Crystal record: BaLaCoRuO6 (I-4)

BaLaCoRuO6 was built from BaLaNiRuO6 (I-4) by replacing Ni by Co.

How was it computed?
Structure relaxed by r2SCAN in the program VASP. Relaxed separately: PBEsol (VASP) and the machine-learned potential MACE-MPA-0.

Computing times, on virtual CPUs of a shared Intel Xeon server
Method | k-points | One run
r2SCAN (VASP) | 7×7×7 | not given
r2SCAN (GPAW) | 7×7×7 | 16 min on 8 CPUs
PBEsol (VASP) | 7×7×7 | not given
mBEEF (VASP) | 7×7×7 | not given
HSE06 (VASP) | 6×6×6 | not given
MACE-MPA-0 | n/a | under 1 s on 1 CPU
PBEsol+DMFT (w2dynamics) | 8×8×8 | not given
One run is the wall time to compute the 10-atom cell from scratch, at fixed geometry with those k-points, plus any analysis of its bands, orbitals and charges, which differs between methods. HSE06 (VASP) takes its exact exchange from every second k-point along each axis. DMFT's k-points and times are for primitive cells, which can have fewer atoms, and one run covers its bands and all the iterations of its loop.

r2SCAN often misses the gap of magnetic compounds like this one. The density of states is a broadened average over interpolated bands, and can be 20% or more from the value at the Fermi level itself. Bulk BaLaCoRuO6 was computed with parallel spins. At its relaxed geometry under PBEsol, one antiparallel start ends about 145 meV per magnetic atom higher, and no other order was tried.

What does the calculation predict?
Property | r2SCAN | PBEsol | MACE-MPA-0
Formation energy (eV/atom) | −2.330 | −2.088 | n/a
Spin moment per atom (μB) | 0.60 | 0.59 | n/a
Volume per atom (Å³) | 12.53 | 12.16 | 13.10
Density of states at E_F (states/eV per atom) | 0.25 | 0.57 | n/a

It has no band gap in r2SCAN, and the states at the Fermi level are mainly Co d. Dynamical mean-field theory (PBEsol+DMFT in w2dynamics; U = 8.1 eV and J = 0.88 eV on Co d; U = 4.8 eV and J = 0.62 eV on Ru d; a static U of 8 eV on O p; no 4f states) describes the paramagnet at 600 K. Such results depend on U and J, and a gap is typically 0.6 eV off. The paramagnet is an insulator, whose states are 62% Co and Ru d just below the gap and 78% just above. It has a gap of about 1.3 eV and unscreened d moments of up to 2.7 μB.

What is known of its stability?
At 0 K, MACE-MPA-0 finds it unstable, with imaginary vibration at the zone centre (down to 83i cm⁻¹).

Where are the atoms?
The crystal is tetragonal (I-4). Its primitive cell in extended XYZ format, in Å:
10
Lattice="-2.7701 2.7701 4.0817 2.7701 -2.7701 4.0817 2.7701 2.7701 -4.0817" pbc="T T T"
O 0 2.77 0.071
O 0 2.77 4.011
O 1.162 -1.142 6.009
O 1.628 1.608 -1.927
O 1.608 3.912 1.927
O 1.142 1.162 2.154
Co 2.77 0 2.041
Ru 0 2.77 2.041
Ba 0 0 0
La 0 0 4.082